Relaxed structures: BiSb5Te9

One point defect at a time was put into BiSb5Te9: Bi-on-Sb antisite (site 1 of 5); Te vacancy (site 9 of 9). The perfect cell has 45 atoms. Its lattice was held, and the atoms relaxed.

A neutral Bi-on-Sb antisite (site 1 of 5) in BiSb5Te9 (P3m1), 45-atom cell, relaxed in r2SCAN+D3(BJ):
{"group": "P31m", "cell": {"a": 7.446, "c": 30.997}, "sites": [["Bi", "1a", 0, 0, 0.603], ["Bi", "3c", 0, 0.6666, 0.0642], ["Sb", "1a", 0, 0, 0.3974], ["Sb", "2b", "1/3", "2/3", 0.3977], ["Sb", "2b", "1/3", "2/3", 0.6022], ["Sb", "3c", 0, 0.3317, 0.7304], ["Sb", "3c", 0, 0.3332, 0.9339], ["Sb", "3c", 0, 0.6667, 0.2711], ["Te", "1a", 0, 0, 0.2168], ["Te", "1a", 0, 0, 0.7849], ["Te", "1a", 0, 0, 0.9971], ["Te", "2b", "1/3", "2/3", 0.2169], ["Te", "2b", "1/3", "2/3", 0.7844], ["Te", "2b", "1/3", "2/3", 0.9972], ["Te", "3c", 0, 0.3334, 0.121], ["Te", "3c", 0, 0.3341, 0.3344], ["Te", "3c", 0, 0.344, 0.5474], ["Te", "3c", 0, 0.6648, 0.6671], ["Te", "3c", 0, 0.6667, 0.8798], ["Te", "3c", 0, 0.6685, 0.452]]}

A neutral Bi-on-Sb antisite (site 1 of 5) in BiSb5Te9 (P3m1), 45-atom cell, relaxed in rVV10:
{"group": "P31m", "cell": {"a": 7.638, "c": 30.668}, "sites": [["Bi", "1a", 0, 0, 0.6013], ["Bi", "3c", 0, 0.6666, 0.0659], ["Sb", "1a", 0, 0, 0.3993], ["Sb", "2b", "1/3", "2/3", 0.3996], ["Sb", "2b", "1/3", "2/3", 0.6004], ["Sb", "3c", 0, 0.3318, 0.7323], ["Sb", "3c", 0, 0.3332, 0.9322], ["Sb", "3c", 0, 0.6667, 0.2691], ["Te", "1a", 0, 0, 0.2135], ["Te", "1a", 0, 0, 0.788], ["Te", "1a", 0, 0, 0.9974], ["Te", "2b", "1/3", "2/3", 0.2136], ["Te", "2b", "1/3", "2/3", 0.7876], ["Te", "2b", "1/3", "2/3", 0.9975], ["Te", "3c", 0, 0.3334, 0.1239], ["Te", "3c", 0, 0.3342, 0.3343], ["Te", "3c", 0, 0.3418, 0.5444], ["Te", "3c", 0, 0.6648, 0.6671], ["Te", "3c", 0, 0.6666, 0.8769], ["Te", "3c", 0, 0.6688, 0.455]]}

A neutral Te vacancy (site 9 of 9) in BiSb5Te9 (P3m1), 45-atom cell, relaxed in r2SCAN+D3(BJ):
{"group": "P31m", "cell": {"a": 7.446, "c": 30.997}, "sites": [["Bi", "1a", 0, 0, 0.0639], ["Bi", "2b", "1/3", "2/3", 0.064], ["Sb", "1a", 0, 0, 0.2727], ["Sb", "2b", "1/3", "2/3", 0.2723], ["Sb", "3c", 0, 0.2735, 0.6027], ["Sb", "3c", 0, 0.3313, 0.3991], ["Sb", "3c", 0, 0.6529, 0.7267], ["Sb", "3c", 0, 0.6657, 0.9333], ["Te", "1a", 0, 0, 0.4539], ["Te", "1a", 0, 0, 0.8785], ["Te", "2b", "1/3", "2/3", 0.4535], ["Te", "2b", "1/3", "2/3", 0.6669], ["Te", "2b", "1/3", "2/3", 0.8795], ["Te", "3c", 0, 0.3335, 0.2182], ["Te", "3c", 0, 0.334, 0.9968], ["Te", "3c", 0, 0.3496, 0.782], ["Te", "3c", 0, 0.6618, 0.5487], ["Te", "3c", 0, 0.6668, 0.3359], ["Te", "3c", 0, 0.6672, 0.1209]]}

A neutral Te vacancy (site 9 of 9) in BiSb5Te9 (P3m1), 45-atom cell, relaxed in rVV10:
{"group": "P31m", "cell": {"a": 7.638, "c": 30.668}, "sites": [["Bi", "1a", 0, 0, 0.0652], ["Bi", "2b", "1/3", "2/3", 0.0656], ["Sb", "1a", 0, 0, 0.2709], ["Sb", "2b", "1/3", "2/3", 0.2704], ["Sb", "3c", 0, 0.2811, 0.6015], ["Sb", "3c", 0, 0.331, 0.4013], ["Sb", "3c", 0, 0.6506, 0.7286], ["Sb", "3c", 0, 0.6654, 0.9312], ["Te", "1a", 0, 0, 0.4581], ["Te", "1a", 0, 0, 0.875], ["Te", "2b", "1/3", "2/3", 0.4569], ["Te", "2b", "1/3", "2/3", 0.6663], ["Te", "2b", "1/3", "2/3", 0.8759], ["Te", "3c", 0, 0.3336, 0.215], ["Te", "3c", 0, 0.3338, 0.9967], ["Te", "3c", 0, 0.3414, 0.7848], ["Te", "3c", 0, 0.6611, 0.5461], ["Te", "3c", 0, 0.667, 0.3361], ["Te", "3c", 0, 0.6672, 0.1237]]}
